Computed properties of Ta2RuCoNi4 (Cmmm)

Ta2RuCoNi4 was derived from Ta2RuCo5 (Cmmm; itself made from TaCo3 by substitution) by replacing 80% of the Co by Ni in an ordered pattern.

Method
We optimised the atoms and lattice with plane-wave r2SCAN in our DFT code, keeping the symmetry. We then ran rev-vdW-DF2 (VASP) on the result. For comparison we relaxed it with PBEsol (our DFT code) and the machine-learned potential SevenNet-l3i5.

Computing times, on virtual CPUs of a shared AMD EPYC server
Method | k-points | One run
r2SCAN (our DFT code) | 7×7×10 | 86 s on 1 CPU
PBEsol (our DFT code) | 7×7×10 | 54 s on 1 CPU
rev-vdW-DF2 (VASP) | 7×7×10 | not given
r2SCAN+rVV10 (our DFT code) | 7×7×10 | 49 s on 1 CPU
SevenNet-l3i5 | n/a | under 1 s on 1 CPU
One run is the wall time to compute the 8-atom cell from scratch, at fixed geometry with those k-points, plus any analysis of its bands, orbitals and charges, which differs between methods.

The properties listed below are for a state with no moment on Co or Ni. The density of states is a broadened average over interpolated bands, and can be 20% or more from the value at the Fermi level itself.

Properties
Property | r2SCAN | PBEsol | SevenNet-l3i5 | rev-vdW-DF2
Formation energy (eV/atom) | −0.284 | −0.346 | −0.319 | n/a
Volume per atom (Å³) | 12.37 | 12.25 | 12.87 | n/a
Bulk modulus (GPa) | 256 | 259 | 222 | n/a
Density of states within 0.4 eV of E_F (states/eV per atom) | 0.61 | 0.66 | n/a | 0.66
Shear modulus (GPa) | 124 | 126 | 64 | n/a
Debye temperature from elasticity (K) | 450 | 452 | 329 | n/a

It has no band gap in r2SCAN.

Stability
At 0 K, PBEsol finds no imaginary vibration at the zone centre. Its r2SCAN energy of mixing from Ta2RuCo5 and Ta2RuNi5 in the Cmmm structure is −11 meV/atom.

Structure
data_Ta2RuCoNi4
_symmetry_space_group_name_H-M 'Cmmm'
_symmetry_Int_Tables_number 65
_cell_length_a 7.268
_cell_length_b 7.534
_cell_length_c 3.615
_cell_angle_alpha 90
_cell_angle_beta 90
_cell_angle_gamma 90
loop_
_atom_site_label
_atom_site_fract_x
_atom_site_fract_y
_atom_site_fract_z
Co1 0 0 0.5
Ni1 0 0.2454 0
Ni2 0.25 0.25 0.5
Ru1 0 0.5 0.5
Ta1 0.2437 0 0